Orthorhombic TiWAl2Ru2 from first principles

This crystal was derived from TiWCo4 (F-43m; itself made from TiCo2 by substitution) by making a 1 + 1 superlattice of Co and Al (001) planes, then replacing Co by Ru.

We optimised the atoms and lattice with plane-wave PBE in VASP, keeping the symmetry. We then ran r2SCAN (GPAW) on the result. For comparison we relaxed it with the machine-learned potential MACE-MPA-0.

Computing times, on virtual CPUs of a shared server
Method | k-points | One run
PBE (VASP) | 12×12×12 | not given
r2SCAN (GPAW) | 12×12×12 | 7.9 min on 8 CPUs
MACE-MPA-0 | n/a | under 1 s on 1 CPU
One run is the wall time to compute the 6-atom cell from scratch, at fixed geometry with those k-points, plus any analysis of its bands, orbitals and charges, which differs between methods.

A machine-learned potential finds that this structure, once disturbed, distorts and gains at least 22 meV per atom. The density of states is a broadened average over interpolated bands, and can be 20% or more from the value at the Fermi level itself.

The crystal is orthorhombic (Imm2). Its primitive cell in fractional coordinates:
a, b, c = 5.047, 5.133, 4.993 Å; α, β, γ = 59.07°, 120.36°, 90°
Ti 0.744 0.756 0.488
Al 0.8755 0.3731 0.2538
Al 0.3783 0.3731 0.2538
Ru 0.3751 0.376 0.7501
Ru 0.3751 0.8739 0.7501
W 0.0021 0.9979 0.0041

Property | PBE | MACE-MPA-0 | r2SCAN
Formation energy (eV/atom) | −0.243 | −0.291 | n/a
Volume per atom (Å³) | 14.94 | 14.83 | n/a
Density of states at E_F (states/eV per atom) | 1.23 | n/a | 1.13

It has no band gap in PBE.

At 0 K, MACE-MPA-0 finds it unstable, with imaginary vibration at the zone centre (down to 90i cm⁻¹).